Crystal record: Ag2CuSn2 (C2/m)

Ag2CuSn2 was built from Ag2CuAl2 (C2/m; itself made from Ag by substitution) by replacing Al by Sn.

Method
PBEsol: plane-wave DFT (VASP), gave the structure
PET-OMat-S: machine-learned potential, relaxed for itself
r2SCAN: meta-GGA DFT (GPAW), relaxed for itself
SOGGA: plane-wave DFT (VASP), relaxed for itself

Computing times, on virtual CPUs of a shared Intel Xeon server
Method | k-points | One run
PBEsol (VASP) | 12×12×9 | not given
SOGGA (VASP) | 12×12×9 | not given
r2SCAN (GPAW) | 12×12×9 | 9.4 min on 8 CPUs
PET-OMat-S | n/a | under 1 s on 1 CPU
One run is the wall time to compute the 5-atom cell from scratch, at fixed geometry with those k-points, plus any analysis of its bands, orbitals and charges, which differs between methods.

A machine-learned potential finds that this structure, once disturbed, distorts and gains at least 17 meV per atom. SOGGA is a GGA for solids, which keeps the gradient expansion to second order. The density of states is a broadened average over interpolated bands, and can be 20% or more from the value at the Fermi level itself.

Structure
The crystal is monoclinic (C2/m). Its primitive cell in JSON:
{"lattice_angstrom": [[4.9392, -2.0538, 0.2821], [4.9392, 2.0538, 0.2821], [-4.6451, 0.0, 4.404]], "species": ["Sn", "Sn", "Cu", "Ag", "Ag"], "fractional": [[0.0757, 0.0757, 0.3106], [0.9243, 0.9243, 0.6894], [0.5, 0.5, 0.5], [0.6899, 0.6899, 0.0799], [0.3101, 0.3101, 0.9201]]}

Properties
Property | Method and value
Formation energy (eV/atom) | PBEsol gives 0.071, PET-OMat-S gives 0.086
Volume per atom (Å³) | PBEsol gives 18.95, PET-OMat-S gives 20.23, r2SCAN gives 19.99, SOGGA gives 18.56
Density of states at E_F (states/eV per atom) | PBEsol gives 0.34, r2SCAN gives 0.30, SOGGA gives 0.34

It has no band gap in PBEsol.

Stability
At 0 K, PET-OMat-S finds almost no stiffness against one strain. In PBEsol it is unstable against its elements.